Monoclinic CsRbCdBe2O4 from first principles

CsRbCdBe2O4 was built from Rb2CdZn2O4 (C2/m) by replacing 50% of the Rb by Cs in an ordered pattern, then replacing Zn by Be.

r2SCAN: meta-GGA DFT (our DFT code), gave the structure
HSE06: hybrid DFT (our DFT code), at the r2SCAN geometry
PBEsol: plane-wave DFT (our DFT code), relaxed for itself

Computing times, on virtual CPUs of a shared AMD EPYC server
Method | k-points | One run
r2SCAN (our DFT code) | 7×4×7 | 67 s on 1 CPU
PBEsol (our DFT code) | 7×4×7 | 45 s on 1 CPU
mTASK (VASP) | 7×4×7 | not given
HSE06 (our DFT code) | 4×2×4 | 46 s on 1 CPU
DD-RSH-CAM (our DFT code) | 4×2×4 | 61 s on 1 CPU
One run is the wall time to compute the 9-atom cell from scratch, at fixed geometry with those k-points, plus any analysis of its bands, orbitals and charges, which differs between methods. One run of DD-RSH-CAM (our DFT code) leaves out the run for its permittivity.

A machine-learned potential finds that this structure, once disturbed, distorts and gains at least 21 meV per atom.

The crystal is monoclinic (Cm). Its primitive cell in extended XYZ format, in Å:
9
Lattice="0 3.2273 0 -1.915 0 6.2584 6.4268 -1.6137 -0.2503" pbc="T T T"
O 2.509 0 0.614
O 1.994 1.614 5.436
O 5.336 0 0.931
O -0.859 1.614 5.105
Be 4.034 0 0.016
Be 0.448 1.614 6.032
Cs 0.74 0 3.237
Rb 3.887 1.614 2.684
Cd 4.47 1.614 5.986

Property | Method and value
Band gap (eV) | r2SCAN gives 3.03, HSE06 gives 3.94, PBEsol gives 2.43
Formation energy (eV/atom) | r2SCAN gives −1.911, PBEsol gives −1.782
Volume per atom (Å³) | r2SCAN gives 14.25, PBEsol gives 14.00
Mean static permittivity | PBEsol gives 16.6
Bulk modulus (GPa) | PBEsol gives 61

In r2SCAN the gap is nearly direct; the valence edge is mainly O p. The hybrid DD-RSH-CAM in our DFT code disagrees on the band gap, giving 5.60 eV.

At 0 K, r2SCAN finds it unstable, with imaginary vibration at the zone centre (down to 81i cm⁻¹), though PBEsol finds no imaginary vibration at the zone centre.